Relaxed structures: Si7C3

Hydrostatic pressure was applied to Si7C3. The atoms and the lattice relaxed at each pressure.

Si7C3 (Imm2), unstable to distortion according to a learned potential, relaxed in PBEsol (VASP):
{"group": "Imm2", "cell": {"a": 3.283, "b": 3.476, "c": 24.894}, "sites": [["C", "2a", 0, 0, 0.4486], ["C", "2b", 0, 0.5, 0.4131], ["C", "2b", 0, 0.5, 0.5907], ["Si", "2a", 0, 0, 0.0488], ["Si", "2a", 0, 0, 0.2509], ["Si", "2a", 0, 0, 0.6289], ["Si", "2a", 0, 0, 0.8733], ["Si", "2b", 0, 0.5, 0.1933], ["Si", "2b", 0, 0.5, 0.8139], ["Si", "2b", 0, 0.5, 0.9885]]}

Si7C3 (Imm2), at 4 GPa, relaxed in PBEsol (VASP):
{"group": "Imm2", "cell": {"a": 3.248, "b": 3.428, "c": 24.768}, "sites": [["C", "2a", 0, 0, 0.4135], ["C", "2a", 0, 0, 0.5907], ["C", "2b", 0, 0.5, 0.4483], ["Si", "2a", 0, 0, 0.1931], ["Si", "2a", 0, 0, 0.8139], ["Si", "2a", 0, 0, 0.9883], ["Si", "2b", 0, 0.5, 0.049], ["Si", "2b", 0, 0.5, 0.251], ["Si", "2b", 0, 0.5, 0.6286], ["Si", "2b", 0, 0.5, 0.8736]]}

Si7C3 (Imm2), at 8 GPa, relaxed in PBEsol (VASP):
{"group": "Imm2", "cell": {"a": 3.217, "b": 3.375, "c": 24.702}, "sites": [["C", "2a", 0, 0, 0.448], ["C", "2b", 0, 0.5, 0.4139], ["C", "2b", 0, 0.5, 0.5907], ["Si", "2a", 0, 0, 0.0493], ["Si", "2a", 0, 0, 0.2511], ["Si", "2a", 0, 0, 0.6284], ["Si", "2a", 0, 0, 0.8739], ["Si", "2b", 0, 0.5, 0.1929], ["Si", "2b", 0, 0.5, 0.8138], ["Si", "2b", 0, 0.5, 0.988]]}

Si7C3 (Imm2), at 16 GPa, relaxed in PBEsol (VASP):
{"group": "Imm2", "cell": {"a": 2.664, "b": 2.892, "c": 30.357}, "sites": [["C", "2a", 0, 0, 0.4165], ["C", "2a", 0, 0, 0.5784], ["C", "2b", 0, 0.5, 0.0513], ["Si", "2a", 0, 0, 0.0129], ["Si", "2a", 0, 0, 0.1813], ["Si", "2a", 0, 0, 0.8169], ["Si", "2b", 0, 0.5, 0.2474], ["Si", "2b", 0, 0.5, 0.4515], ["Si", "2b", 0, 0.5, 0.6172], ["Si", "2b", 0, 0.5, 0.8766]]}
